Relaxed structures: Bi2Se3

Sheets with different numbers of (100) layers were taken from layered Bi2Se3, stacked as in the bulk. Each sheet stands free in vacuum, and its atoms and in-plane lattice relaxed.

Bi2Se3 (Pnma), relaxed in r2SCAN+D3(BJ):
{"group": "Pnma", "cell": {"a": 11.966, "b": 4.118, "c": 11.534}, "sites": [["Bi", "4c", 0.0152, 0.25, 0.3289], ["Bi", "4c", 0.1547, 0.75, 0.0384], ["Se", "4c", 0.0534, 0.25, 0.8669], ["Se", "4c", 0.1254, 0.75, 0.4469], ["Se", "4c", 0.2158, 0.25, 0.197]]}

Bi2Se3 (Pnma), relaxed in rVV10:
{"group": "Pnma", "cell": {"a": 12.029, "b": 4.206, "c": 11.704}, "sites": [["Bi", "4c", 0.0093, 0.25, 0.3299], ["Bi", "4c", 0.1563, 0.75, 0.0404], ["Se", "4c", 0.0564, 0.25, 0.8654], ["Se", "4c", 0.1261, 0.75, 0.446], ["Se", "4c", 0.2185, 0.25, 0.1989]]}

A sheet of Bi2Se3 (Pnma), 1 layer, relaxed in r2SCAN+D3(BJ):
10
Lattice="10.031 0 0 0 4.1283 0 0 0 18.2553" pbc="T T F"
Se 8.386 3.096 5.975
Bi 9.836 1.032 7.185
Se 4.751 1.032 7.331
Bi 6.448 3.096 8.275
Se 1.64 3.096 8.79
Se 8.391 1.032 9.465
Bi 3.583 1.032 9.98
Se 5.28 3.096 10.924
Bi 0.195 3.096 11.07
Se 1.645 1.032 12.28

A sheet of Bi2Se3 (Pnma), 1 layer, relaxed in rVV10:
10
Lattice="10.1718 0 0 0 4.2008 0 0 0 18.2553" pbc="T T F"
Se 8.502 3.151 5.93
Bi 9.972 1.05 7.183
Se 4.809 1.05 7.286
Bi 6.533 3.151 8.247
Se 1.688 3.151 8.747
Se 8.484 1.05 9.508
Bi 3.639 1.05 10.008
Se 5.363 3.151 10.969
Bi 0.199 3.151 11.072
Se 1.67 1.05 12.325

A sheet of Bi2Se3 (Pnma), 2 layers, relaxed in r2SCAN+D3(BJ):
20
Lattice="11.3606 0 0 0 4.1005 0 0 0 24.2665" pbc="T T F"
Se 9.235 3.075 6.315
Se 6.133 1.025 7.307
Bi 10.88 1.025 7.29
Se 1.616 3.075 8.475
Bi 7.456 3.075 8.602
Bi 3.746 1.025 9.371
Se 9.806 1.025 9.736
Se 5.207 3.075 10.624
Bi 0.443 3.075 10.951
Se 2.28 1.025 11.738
Se 7.96 3.075 12.529
Bi 6.124 1.025 13.316
Se 10.887 1.025 13.642
Se 4.126 3.075 14.53
Bi 9.427 3.075 14.896
Bi 1.776 1.025 15.664
Se 7.297 1.025 15.791
Se 0.453 3.075 16.96
Bi 5.2 3.075 16.977
Se 3.554 1.025 17.952

A sheet of Bi2Se3 (Pnma), 2 layers, relaxed in rVV10:
20
Lattice="11.4497 0 0 0 4.1748 0 0 0 24.2665" pbc="T T F"
Se 9.313 3.131 6.194
Se 6.152 1.044 7.214
Bi 10.954 1.044 7.243
Se 1.647 3.131 8.402
Bi 7.519 3.131 8.544
Bi 3.792 1.044 9.305
Se 9.823 1.044 9.738
Se 5.272 3.131 10.62
Bi 0.458 3.131 10.954
Se 2.319 1.044 11.761
Se 8.044 3.131 12.505
Bi 6.183 1.044 13.312
Se 10.997 1.044 13.647
Se 4.098 3.131 14.528
Bi 9.517 3.131 14.961
Bi 1.794 1.044 15.722
Se 7.372 1.044 15.864
Bi 5.229 3.131 17.024
Se 0.427 3.131 17.053
Se 3.588 1.044 18.073
